Relaxed structures: Co3S4

The amount of Al in Co3S4 was varied, by putting it in place of one Co atom (4-fold site) in cells of 28 and 14 atoms. In each cell the atoms and the lattice relaxed.

Al substituting for Co (4-fold site) in Co3S4 (Fd-3m), 8.33% Al, relaxed in PBEsol (VASP):
{"group": "P-4m2", "cell": {"a": 6.54, "c": 9.2}, "sites": [["Al", "1a", 0, 0, 0], ["Co", "1c", 0.5, 0.5, 0.5], ["Co", "2g", 0, 0.5, 0.7533], ["Co", "4j", 0, 0.2459, 0.3818], ["Co", "4k", 0.2554, 0.5, 0.1266], ["S", "4j", 0, 0.2379, 0.6202], ["S", "4j", 0, 0.2798, 0.1437], ["S", "4k", 0.2342, 0.5, 0.373], ["S", "4k", 0.269, 0.5, 0.8815]]}

Al substituting for Co (4-fold site) in Co3S4 (Fd-3m), 16.7% Al, spin-polarized, relaxed in PBEsol (VASP):
{"group": "F-43m", "cell": {"a": 9.346}, "sites": [["Al", "4c", 0.25, 0.25, 0.25], ["Co", "4b", 0, 0, 0.5], ["Co", "16e", 0.1275, 0.1275, 0.8725], ["S", "16e", 0.1107, 0.1107, 0.1107], ["S", "16e", 0.1344, 0.1344, 0.6344]]}
